Orthorhombic Cs2Fe5Sb4 from first principles

The starting structure is that of Rb2Zn5Sb4 (Cmcm), with Zn replaced by Fe, and Rb replaced by Cs.

VASP relaxed the atoms and the lattice in PBE, with PBE PAW potentials (Fe_pv, Sb, Cs_sv), a 520 eV cutoff, Gaussian smearing of 0.1 eV and 5×5×2 k-points along the computed cell's own vectors. The spins are collinear and spin–orbit coupling is left out, so no moment has an orbital part. An atom's moment is the part within a sphere round it, so the atoms' moments needn't add up to the cell's. In a test, such moments on V to Ni lay typically 0.2 to 0.4 μB from measured ordered moments. In a test, a search of spin orders like the one below ended with antiparallel spins for three in four known antiferromagnets, and with parallel ones for seven in eight ferromagnets.

Computing times, on virtual CPUs of a shared Intel Xeon server
Method | k-points | Work | Runs | Total CPU time
PBE (VASP) | 5×5×2 | 1 cell of 22 atoms, relaxed | 10 | 22 h
A total includes any relaxation, mostly from another method's geometry, and further runs for band edges, spin states, other properties or references, whose cells and meshes can differ.

The PBE formation energy is against the pure elements, each relaxed by the same method, and has no fitted corrections. In a test on known compounds, such values lay typically 0.05 eV per atom from measured enthalpies, and over 0.18 in one case of ten.

The crystal is orthorhombic (Cmcm). Its 22-atom cell in extended XYZ format, in Å:
22
Lattice="6.1093 -3.3496 0 6.1093 3.3496 0 0 0 13.1161" pbc="T T T"
Fe 7.394 -0.443 3.279
Fe 7.394 0.443 9.837
Fe 4.824 0.443 9.837
Fe 4.824 -0.443 3.279
Fe 6.109 1.186 4.58
Fe 6.109 -1.186 8.536
Fe 6.109 1.186 1.978
Fe 6.109 -1.186 11.138
Fe 6.109 -3.227 3.279
Fe 6.109 3.227 9.837
Sb 3.885 1.998 3.279
Sb 3.885 -1.998 9.837
Sb 8.334 -1.998 9.837
Sb 8.334 1.998 3.279
Sb 6.109 -1.481 5.314
Sb 6.109 1.481 7.802
Sb 6.109 -1.481 1.244
Sb 6.109 1.481 11.872
Cs 2.789 0 6.558
Cs 2.789 0 0
Cs 9.43 0 6.558
Cs 9.43 0 0

Spin moments in μB, in the same order of atoms:
PBE: 2.21 2.21 2.21 2.21 2.70 2.70 2.70 2.70 2.32 2.32 −0.08 −0.08 −0.08 −0.08 −0.07 −0.07 −0.07 −0.07 0.00 0.00 0.00 0.00

Property | Method and value
Net spin moment of the 22-atom cell | PBE gives 23.89 μB
Formation energy | PBE gives 0.112 eV/atom
Volume | PBE gives 24.40 Å³ per atom

In PBE the state given has parallel spins, and no gap or one of under 0.1 eV. Its spins started with sizes of 3 μB on Fe. The crystal was first relaxed from a start with parallel spins, and two other patterns of signs were then tried at that geometry. The first state is the one given. The nearest other had antiparallel spins that cancel, and lay 4 meV per atom of Fe above it. So small a difference leaves the true order open. The relaxation kept the symmetry of the atoms and their starting spins. Any distortions of under 0.02 Å were then averaged out.

As the formation energy is positive, the crystal is unstable against its elements in this method.